TaWSi2 (P4/mmm)

TaWSi2 was built from TaWC2 (P4/mmm; itself made from TaC by substitution) by replacing C by Si.

Method
VASP relaxed the cell in PBE, with PBE PAW potentials (Si, Ta_pv, W_sv), a 520 eV cutoff, Gaussian smearing of 0.1 eV. A copy was also relaxed with the machine-learned potential MACE-MPA-0 and PBEsol (GPAW).

Computing times, on virtual CPUs of a shared server
Method | k-points | One run
PBE (VASP) | 10×10×7 | not given
PBEsol (GPAW) | 10×10×7 | 76 s on 2 CPUs
MACE-MPA-0 | n/a | under 1 s on 1 CPU
One run is the wall time to compute the 4-atom cell from scratch, at fixed geometry with those k-points, plus any analysis of its bands, orbitals and charges, which differs between methods.

A machine-learned potential finds that this structure, once disturbed, distorts and gains at least 549 meV per atom. The density of states is a broadened average over interpolated bands, and can be 20% or more from the value at the Fermi level itself. The Fermi velocity is from interpolated bands, which at times puts it 10 to 20% too low.

Structure
The crystal is tetragonal (P4/mmm). Its primitive cell in extended XYZ format, in Å:
4
Lattice="3.5999 0 0 0 3.5999 0 0 0 5.0774" pbc="T T T"
Si 0 0 2.539
Si 1.8 1.8 0
Ta 0 0 0
W 1.8 1.8 2.539

Stability
At 0 K, PBE finds it unstable, with imaginary vibration at the zone centre (down to 84i cm⁻¹). In PBE it is unstable against its elements.

Properties
Property | PBE | MACE-MPA-0 | PBEsol
Formation energy (eV/atom) | 0.278 | 0.284 | 0.251
Volume per atom (Å³) | 16.45 | 15.71 | 16.06
Bulk modulus (GPa) | n/a | 112 | n/a
Density of states at E_F (states/eV per atom) | 0.68 | n/a | 0.67
Highest phonon at Γ (cm⁻¹) | 388 | 302 | n/a
Mean Fermi velocity (10⁵ m/s) | 5.6 | n/a | 5.7

It has no band gap in PBE, and the states at the Fermi level are mainly W d and Ta d.